Relaxed structures: HfMnIrRh

In HfMnIrRh, every Ir atom was replaced by Co, Cu or Ru. Each began in the structure of HfMnIrRh, and the atoms and the lattice relaxed within its symmetry.

HfMnIrRh (F-43m), spin-polarized, relaxed in LDA (VASP):
{"group": "F-43m", "cell": {"a": 6.206}, "sites": [["Hf", "4a", 0, 0, 0], ["Ir", "4d", 0.25, 0.25, 0.75], ["Mn", "4b", 0, 0, 0.5], ["Rh", "4c", 0.25, 0.25, 0.25]]}

HfMnIrRh (F-43m), spin-polarized, relaxed in mBEEF (VASP):
{"group": "F-43m", "cell": {"a": 6.268}, "sites": [["Hf", "4a", 0, 0, 0], ["Ir", "4d", 0.25, 0.25, 0.75], ["Mn", "4b", 0, 0, 0.5], ["Rh", "4c", 0.25, 0.25, 0.25]]}

HfMnIrRh (F-43m), spin-polarized, relaxed in HSE06 (our DFT code):
{"group": "F-43m", "cell": {"a": 6.332}, "sites": [["Hf", "4a", 0, 0, 0], ["Ir", "4d", 0.25, 0.25, 0.75], ["Mn", "4b", 0, 0, 0.5], ["Rh", "4c", 0.25, 0.25, 0.25]]}

HfMnCoRh (F-43m), spin-polarized, relaxed in LDA (VASP):
{"group": "F-43m", "cell": {"a": 6.041}, "sites": [["Co", "4d", 0.25, 0.25, 0.75], ["Hf", "4a", 0, 0, 0], ["Mn", "4b", 0, 0, 0.5], ["Rh", "4c", 0.25, 0.25, 0.25]]}

HfMnCoRh (F-43m), spin-polarized, relaxed in mBEEF (VASP):
{"group": "F-43m", "cell": {"a": 6.164}, "sites": [["Co", "4d", 0.25, 0.25, 0.75], ["Hf", "4a", 0, 0, 0], ["Mn", "4b", 0, 0, 0.5], ["Rh", "4c", 0.25, 0.25, 0.25]]}

HfMnCoRh (F-43m), spin-polarized, relaxed in HSE06 (our DFT code):
{"group": "F-43m", "cell": {"a": 6.256}, "sites": [["Co", "4d", 0.25, 0.25, 0.75], ["Hf", "4a", 0, 0, 0], ["Mn", "4b", 0, 0, 0.5], ["Rh", "4c", 0.25, 0.25, 0.25]]}

HfMnCuRh (F-43m), spin-polarized, unstable to distortion according to a learned potential, relaxed in PBEsol (our DFT code):
{"group": "F-43m", "cell": {"a": 6.211}, "sites": [["Cu", "4d", 0.25, 0.25, 0.75], ["Hf", "4a", 0, 0, 0], ["Mn", "4b", 0, 0, 0.5], ["Rh", "4c", 0.25, 0.25, 0.25]]}

HfMnCuRh (F-43m), spin-polarized, unstable to distortion according to a learned potential, relaxed in LDA (VASP):
{"group": "F-43m", "cell": {"a": 6.129}, "sites": [["Cu", "4d", 0.25, 0.25, 0.75], ["Hf", "4a", 0, 0, 0], ["Mn", "4b", 0, 0, 0.5], ["Rh", "4c", 0.25, 0.25, 0.25]]}

HfMnCuRh (F-43m), spin-polarized, unstable to distortion according to a learned potential, relaxed in mBEEF (VASP):
{"group": "F-43m", "cell": {"a": 6.251}, "sites": [["Cu", "4d", 0.25, 0.25, 0.75], ["Hf", "4a", 0, 0, 0], ["Mn", "4b", 0, 0, 0.5], ["Rh", "4c", 0.25, 0.25, 0.25]]}

HfMnCuRh (F-43m), spin-polarized, unstable to distortion according to a learned potential, relaxed in HSE06 (our DFT code):
{"group": "F-43m", "cell": {"a": 6.331}, "sites": [["Cu", "4d", 0.25, 0.25, 0.75], ["Hf", "4a", 0, 0, 0], ["Mn", "4b", 0, 0, 0.5], ["Rh", "4c", 0.25, 0.25, 0.25]]}

HfMnRuRh (F-43m), spin-polarized, relaxed in PBEsol (our DFT code):
{"group": "F-43m", "cell": {"a": 6.214}, "sites": [["Hf", "4a", 0, 0, 0], ["Mn", "4b", 0, 0, 0.5], ["Rh", "4c", 0.25, 0.25, 0.25], ["Ru", "4d", 0.25, 0.25, 0.75]]}

HfMnRuRh (F-43m), spin-polarized, relaxed in LDA (VASP):
{"group": "F-43m", "cell": {"a": 6.149}, "sites": [["Hf", "4a", 0, 0, 0], ["Mn", "4b", 0, 0, 0.5], ["Rh", "4c", 0.25, 0.25, 0.25], ["Ru", "4d", 0.25, 0.25, 0.75]]}

HfMnRuRh (F-43m), spin-polarized, relaxed in mBEEF (VASP):
{"group": "F-43m", "cell": {"a": 6.24}, "sites": [["Hf", "4a", 0, 0, 0], ["Mn", "4b", 0, 0, 0.5], ["Rh", "4c", 0.25, 0.25, 0.25], ["Ru", "4d", 0.25, 0.25, 0.75]]}

HfMnRuRh (F-43m), spin-polarized, relaxed in HSE06 (our DFT code):
{"group": "F-43m", "cell": {"a": 6.298}, "sites": [["Hf", "4a", 0, 0, 0], ["Mn", "4b", 0, 0, 0.5], ["Rh", "4c", 0.25, 0.25, 0.25], ["Ru", "4d", 0.25, 0.25, 0.75]]}

HfMnCuRh (F-43m), held on the lattice of HfMnIrRh, spin-polarized, relaxed in r2SCAN (our DFT code):
{"group": "F-43m", "cell": {"a": 6.32}, "sites": [["Cu", "4d", 0.25, 0.25, 0.75], ["Hf", "4a", 0, 0, 0], ["Mn", "4b", 0, 0, 0.5], ["Rh", "4c", 0.25, 0.25, 0.25]]}

HfMnCuRh (F-43m), held on the lattice of HfMnIrRh, spin-polarized, relaxed in PBEsol (our DFT code):
{"group": "F-43m", "cell": {"a": 6.263}, "sites": [["Cu", "4d", 0.25, 0.25, 0.75], ["Hf", "4a", 0, 0, 0], ["Mn", "4b", 0, 0, 0.5], ["Rh", "4c", 0.25, 0.25, 0.25]]}

HfMnCuRh (F-43m), held on the lattice of HfMnIrRh, spin-polarized, relaxed in LDA (VASP):
{"group": "F-43m", "cell": {"a": 6.206}, "sites": [["Cu", "4d", 0.25, 0.25, 0.75], ["Hf", "4a", 0, 0, 0], ["Mn", "4b", 0, 0, 0.5], ["Rh", "4c", 0.25, 0.25, 0.25]]}

HfMnCuRh (F-43m), held on the lattice of HfMnIrRh, spin-polarized, relaxed in mBEEF (VASP):
{"group": "F-43m", "cell": {"a": 6.268}, "sites": [["Cu", "4d", 0.25, 0.25, 0.75], ["Hf", "4a", 0, 0, 0], ["Mn", "4b", 0, 0, 0.5], ["Rh", "4c", 0.25, 0.25, 0.25]]}

HfMnCuRh (F-43m), held on the lattice of HfMnIrRh, spin-polarized, relaxed in HSE06 (our DFT code):
{"group": "F-43m", "cell": {"a": 6.332}, "sites": [["Cu", "4d", 0.25, 0.25, 0.75], ["Hf", "4a", 0, 0, 0], ["Mn", "4b", 0, 0, 0.5], ["Rh", "4c", 0.25, 0.25, 0.25]]}
